HgV2P2O10 (Fdd2)

The starting structure is that of CdV2P2O10 (Fdd2), with Cd replaced by Hg.

VASP relaxed the atoms and the lattice in PBE+U, with PBE PAW potentials (O, P, V_pv, Hg), a 520 eV cutoff, Gaussian smearing of 0.05 eV, U = 3.25 eV on V d and 4×4×4 k-points along the computed cell's own vectors. r2SCAN was run once at that geometry, with no U, from the same starting spins. The spins are collinear and spin–orbit coupling is left out, so no moment has an orbital part. An atom's moment is the part within a sphere round it, so the atoms' moments needn't add up to the cell's. In a test, such moments on V to Ni lay typically 0.2 to 0.4 μB from measured ordered moments. In a test, a search of spin orders like the one below ended with antiparallel spins for three in four known antiferromagnets, and with parallel ones for seven in eight ferromagnets.

Computing times, on virtual CPUs of a shared server
Method | k-points | Work | Runs | Total CPU time
PBE+U (VASP) | 4×4×4 | 1 cell of 30 atoms, relaxed | 4 | 3.7 h
r2SCAN (VASP) | 4×4×4 | 1 cell of 30 atoms, fixed geometry | 1 | 2 h
A total includes any relaxation, mostly from another method's geometry, and further runs for band edges, spin states, other properties or references, whose cells and meshes can differ.

The PBE+U formation energy is against the pure elements, each relaxed by the same method but with no U on V. It includes the fitted corrections of Wang et al. (2021) that the Materials Project uses: −0.687 eV for each O and −1.700 eV for each V. In a test on known compounds, such values lay typically 0.05 eV per atom from measured enthalpies, and over 0.18 in one case of ten. It doesn't show whether the crystal is stable against other compounds.

The crystal is orthorhombic (Fdd2). Its 30-atom cell in JSON:
{"lattice_angstrom": [[0.0, 8.2396, 3.6373], [5.8076, 0.0, 3.6373], [5.8076, 8.2396, 0.0]], "species": ["O", "O", "O", "O", "O", "O", "O", "O", "O", "O", "O", "O", "O", "O", "O", "O", "O", "O", "O", "O", "P", "P", "P", "P", "V", "V", "V", "V", "Hg", "Hg"], "fractional": [[0.6006, 0.3493, 0.8636], [0.6375, 0.8873, 0.3949], [0.1697, 0.8551, 0.3627], [0.3367, 0.996, 0.976], [0.9669, 0.6841, 0.3412], [0.274, 0.5587, 0.9133], [0.6581, 0.8256, 0.6724], [0.3864, 0.0635, 0.6494], [0.8256, 0.6581, 0.8439], [0.996, 0.3367, 0.6913], [0.5587, 0.274, 0.254], [0.5776, 0.4061, 0.5919], [0.3493, 0.6006, 0.1865], [0.0635, 0.3864, 0.9007], [0.2422, 0.9088, 0.5659], [0.4061, 0.5776, 0.4244], [0.8873, 0.6375, 0.0803], [0.6841, 0.9669, 0.0078], [0.8551, 0.1697, 0.6125], [0.9088, 0.2422, 0.2831], [0.7845, 0.2034, 0.7961], [0.0341, 0.4539, 0.0466], [0.2034, 0.7845, 0.2159], [0.4539, 0.0341, 0.4655], [0.6243, 0.0954, 0.635], [0.6047, 0.615, 0.1546], [0.0954, 0.6243, 0.6453], [0.615, 0.6047, 0.6257], [0.9984, 0.9984, 0.0016], [0.2484, 0.2484, 0.2516]]}

Spin moments in μB, in the same order of atoms:
PBE+U: −0.01 −0.01 −0.01 0.00 0.00 0.00 −0.12 −0.01 −0.12 0.00 0.00 −0.12 −0.01 −0.01 0.00 −0.12 −0.01 0.00 −0.01 0.00 0.00 0.00 0.00 0.00 1.07 1.07 1.07 1.07 0.02 0.02
r2SCAN: 0.00 0.00 0.00 0.01 0.00 0.01 −0.15 0.00 −0.15 0.01 0.01 −0.15 0.00 0.00 0.00 −0.15 0.00 0.00 0.00 0.00 0.00 0.00 0.00 0.00 1.07 1.07 1.07 1.07 0.02 0.02

Property | Method and value
Net spin moment of the 30-atom cell | PBE+U gives 4.00 μB, r2SCAN gives 4.00 μB
Formation energy | PBE+U gives −2.350 eV/atom
Volume | PBE+U gives 11.60 Å³ per atom

In PBE+U the state given has parallel spins, and a gap at the computed k-points. Its spins started with sizes of 3 μB on V. The crystal was first relaxed from a start with parallel spins, and two other patterns of signs were then tried at that geometry. The first state is the one given. The nearest other had antiparallel spins that cancel, and lay within 1 meV per atom of V of it, above or below. So small a difference leaves the true order open. The relaxation kept the symmetry of the atoms and their starting spins. Any distortions of under 0.02 Å were then averaged out.